Relaxed structures: PbMoO4

Hydrostatic pressure was applied to PbMoO4. The atoms and the lattice relaxed at each pressure.

PbMoO4 (I41/a), relaxed in AM05 (VASP):
{"group": "I4_1/a", "origin": 2, "cell": {"a": 5.421, "c": 12.002}, "sites": [["Mo", "4b", 0, 0.25, 0.625], ["O", "16f", 0.1391, 0.4849, 0.7063], ["Pb", "4a", 0, 0.25, 0.125]]}

PbMoO4 (I41/a), relaxed in B3LYP (our DFT code):
{"group": "I4_1/a", "origin": 2, "cell": {"a": 5.526, "c": 12.336}, "sites": [["Mo", "4b", 0, 0.25, 0.625], ["O", "16f", 0.1323, 0.4829, 0.7042], ["Pb", "4a", 0, 0.25, 0.125]]}

PbMoO4 (I41/a), at 3 GPa, relaxed in r2SCAN (our DFT code):
{"group": "I4_1/a", "origin": 2, "cell": {"a": 5.402, "c": 11.86}, "sites": [["Mo", "4b", 0, 0.25, 0.625], ["O", "16f", 0.1434, 0.483, 0.7077], ["Pb", "4a", 0, 0.25, 0.125]]}

PbMoO4 (I41/a), at 3 GPa, relaxed in PBEsol (our DFT code):
{"group": "I4_1/a", "origin": 2, "cell": {"a": 5.376, "c": 11.767}, "sites": [["Mo", "4a", 0, 0.25, 0.125], ["O", "16f", 0.1462, 0.4831, 0.2084], ["Pb", "4b", 0, 0.25, 0.625]]}

PbMoO4 (I41/a), at 3 GPa, relaxed in AM05 (VASP):
{"group": "I4_1/a", "origin": 2, "cell": {"a": 5.367, "c": 11.789}, "sites": [["Mo", "4b", 0, 0.25, 0.625], ["O", "16f", 0.1441, 0.4844, 0.7078], ["Pb", "4a", 0, 0.25, 0.125]]}

PbMoO4 (I41/a), at 3 GPa, relaxed in B3LYP (our DFT code):
{"group": "I4_1/a", "origin": 2, "cell": {"a": 5.464, "c": 12.115}, "sites": [["Mo", "4b", 0, 0.25, 0.625], ["O", "16f", 0.1369, 0.4831, 0.7057], ["Pb", "4a", 0, 0.25, 0.125]]}

PbMoO4 (I41/a), at 6 GPa, relaxed in r2SCAN (our DFT code):
{"group": "I4_1/a", "origin": 2, "cell": {"a": 5.358, "c": 11.675}, "sites": [["Mo", "4b", 0, 0.25, 0.625], ["O", "16f", 0.1481, 0.4822, 0.709], ["Pb", "4a", 0, 0.25, 0.125]]}

PbMoO4 (I41/a), at 6 GPa, relaxed in PBEsol (our DFT code):
{"group": "I4_1/a", "origin": 2, "cell": {"a": 5.334, "c": 11.569}, "sites": [["Mo", "4b", 0, 0.25, 0.625], ["O", "16f", 0.1513, 0.482, 0.7098], ["Pb", "4a", 0, 0.25, 0.125]]}

PbMoO4 (I41/a), at 6 GPa, relaxed in AM05 (VASP):
{"group": "I4_1/a", "origin": 2, "cell": {"a": 5.323, "c": 11.601}, "sites": [["Mo", "4b", 0, 0.25, 0.625], ["O", "16f", 0.149, 0.4835, 0.7091], ["Pb", "4a", 0, 0.25, 0.125]]}

PbMoO4 (I41/a), at 6 GPa, relaxed in B3LYP (our DFT code):
{"group": "I4_1/a", "origin": 2, "cell": {"a": 5.413, "c": 11.925}, "sites": [["Mo", "4b", 0, 0.25, 0.625], ["O", "16f", 0.1413, 0.4828, 0.7069], ["Pb", "4a", 0, 0.25, 0.125]]}

PbMoO4 (I41/a), at 9 GPa, relaxed in r2SCAN (our DFT code):
{"group": "I4_1/a", "origin": 2, "cell": {"a": 5.321, "c": 11.503}, "sites": [["Mo", "4b", 0, 0.25, 0.625], ["O", "16f", 0.1525, 0.4811, 0.7102], ["Pb", "4a", 0, 0.25, 0.125]]}

PbMoO4 (I41/a), at 9 GPa, relaxed in PBEsol (our DFT code):
{"group": "I4_1/a", "origin": 2, "cell": {"a": 5.298, "c": 11.386}, "sites": [["Mo", "4b", 0, 0.25, 0.625], ["O", "16f", 0.1561, 0.4807, 0.7112], ["Pb", "4a", 0, 0.25, 0.125]]}

PbMoO4 (I41/a), at 9 GPa, relaxed in AM05 (VASP):
{"group": "I4_1/a", "origin": 2, "cell": {"a": 5.287, "c": 11.424}, "sites": [["Mo", "4b", 0, 0.25, 0.625], ["O", "16f", 0.1537, 0.4822, 0.7104], ["Pb", "4a", 0, 0.25, 0.125]]}

PbMoO4 (I41/a), at 9 GPa, relaxed in B3LYP (our DFT code):
{"group": "I4_1/a", "origin": 2, "cell": {"a": 5.37, "c": 11.753}, "sites": [["Mo", "4b", 0, 0.25, 0.625], ["O", "16f", 0.1454, 0.4822, 0.7081], ["Pb", "4a", 0, 0.25, 0.125]]}

PbMoO4 (I41/a), at 12 GPa, relaxed in r2SCAN (our DFT code):
{"group": "I4_1/a", "origin": 2, "cell": {"a": 5.289, "c": 11.343}, "sites": [["Mo", "4b", 0, 0.25, 0.625], ["O", "16f", 0.1567, 0.48, 0.7114], ["Pb", "4a", 0, 0.25, 0.125]]}

PbMoO4 (I41/a), at 12 GPa, relaxed in PBEsol (our DFT code):
{"group": "I4_1/a", "origin": 2, "cell": {"a": 5.267, "c": 11.216}, "sites": [["Mo", "4b", 0, 0.25, 0.625], ["O", "16f", 0.1606, 0.4794, 0.7125], ["Pb", "4a", 0, 0.25, 0.125]]}

PbMoO4 (I41/a), at 12 GPa, relaxed in AM05 (VASP):
{"group": "I4_1/a", "origin": 2, "cell": {"a": 5.255, "c": 11.259}, "sites": [["Mo", "4b", 0, 0.25, 0.625], ["O", "16f", 0.1582, 0.4809, 0.7117], ["Pb", "4a", 0, 0.25, 0.125]]}

PbMoO4 (I41/a), at 12 GPa, relaxed in B3LYP (our DFT code):
{"group": "I4_1/a", "origin": 2, "cell": {"a": 5.334, "c": 11.595}, "sites": [["Mo", "4a", 0, 0.25, 0.125], ["O", "16f", 0.1494, 0.4814, 0.2092], ["Pb", "4b", 0, 0.25, 0.625]]}
